Computed properties of SrGaBO4 (Pnma)

SrGaBO4 was derived from PbGaBO4 (Pnma) by replacing Pb by Sr.

The geometry is from r2SCAN (VASP, 520 eV cutoff) under symmetry constraints. Single-point runs followed with G0W0@r2SCAN (VASP). Values from PBEsol (VASP) follow a separate relaxation.

Computing times, on virtual CPUs of a shared Intel Xeon server
Method | k-points | One run
r2SCAN (VASP) | 4×3×3 | 4.2 min on 8 CPUs
PBEsol (VASP) | 4×3×3 | 5.6 min on 2 CPUs
revTPSS (VASP) | 4×3×3 | 9.8 min on 4 CPUs
TASK (VASP) | 4×3×3 | 6.5 min on 4 CPUs
B3LYP (VASP) | 2×2×2 | 8.5 min on 16 CPUs
HSE06 (VASP) | 2×2×2 | 9.7 min on 16 CPUs
G0W0@r2SCAN (VASP) | 2×2×1 | 6.9 min on 16 CPUs
One run is the wall time to compute the 28-atom cell from scratch, at fixed geometry with those k-points, plus any analysis of its bands, orbitals and charges, which differs between methods.

The cell's proportions changed by 23% as it relaxed. A machine-learned potential finds that this structure, once disturbed, distorts and gains at least 10 meV per atom. The G0W0@r2SCAN k-mesh misses a band edge, which was reached by a step of 0.21 eV along the r2SCAN bands.

{"space_group": "Pnma (No. 62)", "abc_angstrom": [6.15, 5.923, 8.961], "angles": [90, 90, 90], "sites": [["B", "4c", 0.2848, 0.25, 0.2415], ["O", "4c", 0.2317, 0.25, 0.0882], ["O", "4c", 0.1246, 0.75, 0.0902], ["O", "8d", 0.3129, 0.0464, 0.3134], ["Ga", "4a", 0, 0, 0], ["Sr", "4c", 0.0121, 0.75, 0.3518]]}

Property | r2SCAN | G0W0@r2SCAN | PBEsol
Band gap (eV) | 4.29 | 5.80 | 3.67
Formation energy (eV/atom) | −2.703 | n/a | −2.550
Volume per atom (Å³) | 11.66 | n/a | 11.58
Harmonic-mean electron mass (m_e) | 0.435 | n/a | 0.419
Harmonic-mean hole mass (m_e) | 1.96 | n/a | 1.94

In r2SCAN the gap is indirect; the valence edge is mainly O p; the conduction edge is mainly O s and Ga s.

At 0 K, the machine-learned potential MACE-MPA-0 finds it unstable, with imaginary vibration at the zone centre (down to 85i cm⁻¹).